Relaxed structures: InAs

Biaxial strain was applied to InAs in the (110) plane. Positive strain is tensile. The atoms and the rest of the lattice relaxed, so that the only stress is the imposed one.

InAs (F-43m), +0.75% biaxial strain in the (110) plane, relaxed in PBE (GPAW):
{"group": "Imm2", "cell": {"a": 4.342, "b": 4.398, "c": 6.22}, "sites": [["As", "2b", 0, 0.5, 0.751], ["In", "2a", 0, 0, 0.999]]}

InAs (F-43m), +1.5% biaxial strain in the (110) plane, relaxed in PBE (GPAW):
{"group": "Imm2", "cell": {"a": 4.323, "b": 4.431, "c": 6.266}, "sites": [["As", "2b", 0, 0.5, 0.2481], ["In", "2a", 0, 0, 0.0019]]}

InAs (F-43m), +2.25% biaxial strain in the (110) plane, relaxed in PBE (GPAW):
{"group": "Imm2", "cell": {"a": 4.304, "b": 4.463, "c": 6.312}, "sites": [["As", "2b", 0, 0.5, 0.7526], ["In", "2a", 0, 0, 0.9974]]}

InAs (F-43m), +2.25% biaxial strain in the (110) plane, other dimensions held, relaxed in PBE (GPAW):
{"group": "Imm2", "cell": {"a": 4.365, "b": 4.463, "c": 6.312}, "sites": [["As", "2b", 0, 0.5, 0.7516], ["In", "2a", 0, 0, 0.9984]]}
